Relaxed structures: SnSi5C6

In SnSi5C6, every Sn atom was replaced by Ge or Pb. Each began in the structure of SnSi5C6, and the atoms and the lattice relaxed within its symmetry.

SnSi5C6 (C222), relaxed in LDA (Quantum ESPRESSO):
{"group": "C222", "cell": {"a": 4.44, "b": 13.287, "c": 4.438}, "sites": [["C", "4k", 0.25, 0.25, 0.2576], ["C", "8l", 0.2289, 0.0913, 0.7724], ["Si", "2a", 0, 0, 0], ["Si", "4g", 0, 0.3292, 0], ["Si", "4h", 0, 0.1691, 0.5], ["Sn", "2c", 0, 0.5, 0.5]]}

GeSi5C6 (C222), relaxed in r2SCAN (VASP):
{"group": "C222", "cell": {"a": 4.391, "b": 13.169, "c": 4.391}, "sites": [["C", "4k", 0.25, 0.25, 0.2524], ["C", "8l", 0.2421, 0.0862, 0.7582], ["Ge", "2c", 0, 0.5, 0.5], ["Si", "2a", 0, 0, 0], ["Si", "4g", 0, 0.3319, 0], ["Si", "4h", 0, 0.1675, 0.5]]}

GeSi5C6 (C222), relaxed in PBEsol (VASP):
{"group": "C222", "cell": {"a": 4.393, "b": 13.175, "c": 4.393}, "sites": [["C", "4k", 0.25, 0.25, 0.2523], ["C", "8l", 0.2425, 0.0861, 0.7579], ["Ge", "2c", 0, 0.5, 0.5], ["Si", "2a", 0, 0, 0], ["Si", "4g", 0, 0.3319, 0], ["Si", "4h", 0, 0.1675, 0.5]]}

GeSi5C6 (C222), relaxed in LDA (Quantum ESPRESSO):
{"group": "C222", "cell": {"a": 4.362, "b": 13.082, "c": 4.362}, "sites": [["C", "4k", 0.25, 0.25, 0.2523], ["C", "8l", 0.2425, 0.0861, 0.7579], ["Ge", "2c", 0, 0.5, 0.5], ["Si", "2a", 0, 0, 0], ["Si", "4g", 0, 0.3319, 0], ["Si", "4h", 0, 0.1675, 0.5]]}

PbSi5C6 (C222), relaxed in PBEsol (VASP):
{"group": "C222", "cell": {"a": 4.503, "b": 13.462, "c": 4.501}, "sites": [["C", "4k", 0.25, 0.25, 0.2598], ["C", "8l", 0.2224, 0.0938, 0.7792], ["Pb", "2c", 0, 0.5, 0.5], ["Si", "2a", 0, 0, 0], ["Si", "4g", 0, 0.3282, 0], ["Si", "4h", 0, 0.1698, 0.5]]}

PbSi5C6 (C222), relaxed in LDA (Quantum ESPRESSO):
{"group": "C222", "cell": {"a": 4.471, "b": 13.365, "c": 4.468}, "sites": [["C", "4k", 0.25, 0.25, 0.2597], ["C", "8l", 0.2227, 0.0937, 0.779], ["Pb", "2c", 0, 0.5, 0.5], ["Si", "2a", 0, 0, 0], ["Si", "4g", 0, 0.3282, 0], ["Si", "4h", 0, 0.1698, 0.5]]}

GeSi5C6 (C222), held on the lattice of SnSi5C6, relaxed in r2SCAN (VASP):
{"group": "C222", "cell": {"a": 4.471, "b": 13.382, "c": 4.47}, "sites": [["C", "4k", 0.25, 0.25, 0.2525], ["C", "8l", 0.242, 0.0862, 0.7582], ["Ge", "2c", 0, 0.5, 0.5], ["Si", "2a", 0, 0, 0], ["Si", "4g", 0, 0.332, 0], ["Si", "4h", 0, 0.1675, 0.5]]}

GeSi5C6 (C222), held on the lattice of SnSi5C6, relaxed in PBEsol (VASP):
{"group": "C222", "cell": {"a": 4.471, "b": 13.38, "c": 4.469}, "sites": [["C", "4k", 0.25, 0.25, 0.2524], ["C", "8l", 0.2424, 0.0861, 0.7579], ["Ge", "2c", 0, 0.5, 0.5], ["Si", "2a", 0, 0, 0], ["Si", "4g", 0, 0.332, 0], ["Si", "4h", 0, 0.1675, 0.5]]}

GeSi5C6 (C222), held on the lattice of SnSi5C6, relaxed in LDA (Quantum ESPRESSO):
{"group": "C222", "cell": {"a": 4.44, "b": 13.287, "c": 4.438}, "sites": [["C", "4k", 0.25, 0.25, 0.2523], ["C", "8l", 0.2424, 0.0861, 0.7579], ["Ge", "2c", 0, 0.5, 0.5], ["Si", "2a", 0, 0, 0], ["Si", "4g", 0, 0.332, 0], ["Si", "4h", 0, 0.1675, 0.5]]}
